Relaxed structures: Pt2AgCu4Al3

Films of Pt2AgCu4Al3 with (010) faces were cut to different thicknesses. Each has the bulk's composition, and bare surfaces. Indices refer to the conventional cell of the ordered crystal (Cm). The in-plane lattice was held at the bulk's, and all atoms relaxed.

The (010) surface of Pt2AgCu4Al3 (Cm), 4.2 Å film, relaxed in PBE:
20
Lattice="10.1965 -0.0001 0 -0.2649 7.0294 0 0 0 15.1012" pbc="T T F"
Pt 0.905 5.994 6.303
Ag 8.098 6.054 6.262
Cu 3.067 1.114 6.526
Cu 1.969 3.449 6.471
Cu 6.96 3.563 6.51
Cu 4.43 3.347 6.609
Pt 9.573 3.527 6.606
Al 5.764 1.205 6.697
Al 0.548 1.347 6.715
Al 3.246 5.546 6.897
Al 8.477 2.031 8.204
Al 0.533 4.72 8.404
Al 5.513 4.862 8.386
Pt 4.607 0.012 8.495
Cu 9.396 6.862 8.492
Cu 1.994 0.048 8.592
Cu 8.033 4.629 8.575
Cu 6.935 6.964 8.63
Ag 3.132 2.54 8.839
Pt 6.136 2.48 8.799

The (010) surface of Pt2AgCu4Al3 (Cm), 6.3 Å film, relaxed in PBE:
30
Lattice="10.1965 -0.0001 0 -0.2649 7.0294 0 0 0 17.2023" pbc="T T F"
Cu 1.963 3.469 6.33
Ag 8.158 6.074 6.333
Cu 3.046 1.073 6.454
Al 5.626 1.131 6.52
Cu 4.47 3.378 6.484
Cu 7.005 3.563 6.477
Pt 0.845 5.934 6.558
Al 0.503 1.35 6.731
Pt 9.577 3.528 6.716
Al 3.275 5.574 6.796
Cu 1.998 0.228 8.601
Al 8.636 2.147 8.601
Pt 6.135 2.427 8.601
Ag 3.072 2.703 8.601
Al 0.729 4.449 8.601
Cu 7.963 4.669 8.601
Al 5.439 4.809 8.601
Cu 9.425 6.883 8.601
Pt 4.341 7.004 8.601
Cu 6.939 7.002 8.601
Al 3.275 5.574 10.407
Al 0.503 1.35 10.471
Pt 9.577 3.528 10.487
Pt 0.845 5.934 10.644
Cu 3.046 1.073 10.748
Al 5.626 1.131 10.682
Cu 4.47 3.378 10.718
Cu 7.005 3.563 10.725
Cu 1.963 3.469 10.872
Ag 8.158 6.074 10.869

The (010) surface of Pt2AgCu4Al3 (Cm), 8.4 Å film, relaxed in PBE:
40
Lattice="10.1965 -0.0001 0 -0.2649 7.0294 0 0 0 19.3035" pbc="T T F"
Ag 8.168 6.009 6.233
Cu 1.985 3.466 6.334
Cu 3.077 1.088 6.466
Cu 4.486 3.365 6.527
Cu 7.017 3.453 6.51
Al 5.645 1.115 6.558
Al 0.515 1.347 6.641
Pt 0.855 5.93 6.578
Pt 9.595 3.51 6.712
Al 3.271 5.576 6.855
Cu 6.917 7.007 8.388
Cu 7.963 4.653 8.544
Cu 9.431 6.901 8.514
Cu 1.974 0.302 8.604
Al 8.61 2.162 8.615
Ag 3.067 2.758 8.644
Al 0.707 4.407 8.622
Pt 6.086 2.426 8.692
Al 5.396 4.825 8.691
Pt 4.288 7.022 8.659
Al 0.43 1.31 10.612
Pt 9.519 3.507 10.645
Pt 0.855 5.94 10.611
Al 5.937 0.892 10.682
Cu 6.939 3.817 10.699
Al 3.379 5.677 10.689
Ag 8.033 6.273 10.66
Cu 2.998 1.139 10.76
Cu 4.465 3.386 10.79
Cu 1.951 3.492 10.915
Al 8.501 2.061 12.448
Pt 4.364 7.025 12.592
Pt 6.086 2.415 12.725
Al 0.414 4.63 12.745
Al 5.481 4.862 12.663
Cu 8.043 4.603 12.837
Cu 9.452 6.88 12.776
Cu 1.786 6.968 12.794
Cu 6.951 6.981 12.969
Ag 3.202 2.495 13.071
